Relaxed structures: NbW3Se5Te3

In NbW3Se5Te3, one Se atom in 15 (site 3 of 5) was replaced by N, P or Br. All runs used one cell of 36 atoms, in which the atoms and the lattice relaxed.

N substituting for Se (site 3 of 5) in NbW3Se5Te3 (P3m1), 1 in 15, relaxed in r2SCAN+rVV10:
{"group": "P31m", "cell": {"a": 5.843, "c": 27.358}, "sites": [["N", "1a", 0, 0, 0.6671], ["Nb", "3c", 0, 0.6666, 0.123], ["Se", "1a", 0, 0, 0.5653], ["Se", "2b", "1/3", "2/3", 0.5756], ["Se", "2b", "1/3", "2/3", 0.6918], ["Se", "3c", 0, 0.6664, 0.9259], ["Se", "3c", 0, 0.6671, 0.319], ["Se", "3c", 0, 0.6673, 0.806], ["Te", "1a", 0, 0, 0.0506], ["Te", "1a", 0, 0, 0.1955], ["Te", "2b", "1/3", "2/3", 0.0506], ["Te", "2b", "1/3", "2/3", 0.1955], ["Te", "3c", 0, 0.6656, 0.4471], ["W", "1a", 0, 0, 0.3786], ["W", "1a", 0, 0, 0.8661], ["W", "2b", "1/3", "2/3", 0.3783], ["W", "2b", "1/3", "2/3", 0.8659], ["W", "3c", 0, 0.6957, 0.6328]]}

N substituting for Se (site 3 of 5) in NbW3Se5Te3 (P3m1), 1 in 15, relaxed in rVV10:
{"group": "P31m", "cell": {"a": 5.936, "c": 27.446}, "sites": [["N", "1a", 0, 0, 0.3326], ["Nb", "3c", 0, 0.3334, 0.877], ["Se", "1a", 0, 0, 0.4356], ["Se", "2b", "1/3", "2/3", 0.3071], ["Se", "2b", "1/3", "2/3", 0.4249], ["Se", "3c", 0, 0.3326, 0.1951], ["Se", "3c", 0, 0.3328, 0.6819], ["Se", "3c", 0, 0.3336, 0.0734], ["Te", "1a", 0, 0, 0.8037], ["Te", "1a", 0, 0, 0.9503], ["Te", "2b", "1/3", "2/3", 0.8037], ["Te", "2b", "1/3", "2/3", 0.9503], ["Te", "3c", 0, 0.3346, 0.5519], ["W", "1a", 0, 0, 0.1341], ["W", "1a", 0, 0, 0.6213], ["W", "2b", "1/3", "2/3", 0.1343], ["W", "2b", "1/3", "2/3", 0.6217], ["W", "3c", 0, 0.3041, 0.3668]]}

P substituting for Se (site 3 of 5) in NbW3Se5Te3 (P3m1), 1 in 15, relaxed in r2SCAN+rVV10:
{"group": "P31m", "cell": {"a": 5.886, "c": 27.082}, "sites": [["Nb", "3c", 0, 0.6667, 0.123], ["P", "1a", 0, 0, 0.6863], ["Se", "1a", 0, 0, 0.5697], ["Se", "2b", "1/3", "2/3", 0.572], ["Se", "2b", "1/3", "2/3", 0.691], ["Se", "3c", 0, 0.6663, 0.9249], ["Se", "3c", 0, 0.6668, 0.3189], ["Se", "3c", 0, 0.6679, 0.8044], ["Te", "1a", 0, 0, 0.0504], ["Te", "1a", 0, 0, 0.1954], ["Te", "2b", "1/3", "2/3", 0.0504], ["Te", "2b", "1/3", "2/3", 0.1954], ["Te", "3c", 0, 0.6664, 0.4475], ["W", "1a", 0, 0, 0.3785], ["W", "1a", 0, 0, 0.8648], ["W", "2b", "1/3", "2/3", 0.3784], ["W", "2b", "1/3", "2/3", 0.8645], ["W", "3c", 0, 0.6744, 0.6318]]}

P substituting for Se (site 3 of 5) in NbW3Se5Te3 (P3m1), 1 in 15, relaxed in rVV10:
{"group": "P31m", "cell": {"a": 5.976, "c": 27.207}, "sites": [["Nb", "3c", 0, 0.6667, 0.1229], ["P", "1a", 0, 0, 0.6868], ["Se", "1a", 0, 0, 0.5686], ["Se", "2b", "1/3", "2/3", 0.5712], ["Se", "2b", "1/3", "2/3", 0.6917], ["Se", "3c", 0, 0.6663, 0.9259], ["Se", "3c", 0, 0.6668, 0.318], ["Se", "3c", 0, 0.668, 0.8038], ["Te", "1a", 0, 0, 0.0494], ["Te", "1a", 0, 0, 0.1961], ["Te", "2b", "1/3", "2/3", 0.0495], ["Te", "2b", "1/3", "2/3", 0.1961], ["Te", "3c", 0, 0.6664, 0.4484], ["W", "1a", 0, 0, 0.3785], ["W", "1a", 0, 0, 0.865], ["W", "2b", "1/3", "2/3", 0.3784], ["W", "2b", "1/3", "2/3", 0.8647], ["W", "3c", 0, 0.6751, 0.6318]]}

Br substituting for Se (site 3 of 5) in NbW3Se5Te3 (P3m1), 1 in 15, relaxed in r2SCAN+rVV10:
{"group": "P31m", "cell": {"a": 5.893, "c": 27.307}, "sites": [["Br", "1a", 0, 0, 0.6907], ["Nb", "3c", 0, 0.6666, 0.1224], ["Se", "1a", 0, 0, 0.5729], ["Se", "2b", "1/3", "2/3", 0.5682], ["Se", "2b", "1/3", "2/3", 0.6902], ["Se", "3c", 0, 0.6665, 0.3184], ["Se", "3c", 0, 0.6666, 0.9269], ["Se", "3c", 0, 0.6667, 0.8074], ["Te", "1a", 0, 0, 0.0509], ["Te", "1a", 0, 0, 0.1941], ["Te", "2b", "1/3", "2/3", 0.0508], ["Te", "2b", "1/3", "2/3", 0.1942], ["Te", "3c", 0, 0.667, 0.4459], ["W", "1a", 0, 0, 0.3776], ["W", "1a", 0, 0, 0.867], ["W", "2b", "1/3", "2/3", 0.3777], ["W", "2b", "1/3", "2/3", 0.867], ["W", "3c", 0, 0.649, 0.6292]]}

Br substituting for Se (site 3 of 5) in NbW3Se5Te3 (P3m1), 1 in 15, relaxed in rVV10:
{"group": "P31m", "cell": {"a": 5.979, "c": 27.427}, "sites": [["Br", "1a", 0, 0, 0.6918], ["Nb", "3c", 0, 0.6667, 0.1225], ["Se", "1a", 0, 0, 0.5724], ["Se", "2b", "1/3", "2/3", 0.5667], ["Se", "2b", "1/3", "2/3", 0.6915], ["Se", "3c", 0, 0.6665, 0.3175], ["Se", "3c", 0, 0.6665, 0.9278], ["Se", "3c", 0, 0.6667, 0.8065], ["Te", "1a", 0, 0, 0.0499], ["Te", "1a", 0, 0, 0.1952], ["Te", "2b", "1/3", "2/3", 0.0499], ["Te", "2b", "1/3", "2/3", 0.1951], ["Te", "3c", 0, 0.6671, 0.4468], ["W", "1a", 0, 0, 0.3776], ["W", "1a", 0, 0, 0.8671], ["W", "2b", "1/3", "2/3", 0.3777], ["W", "2b", "1/3", "2/3", 0.867], ["W", "3c", 0, 0.6458, 0.629]]}
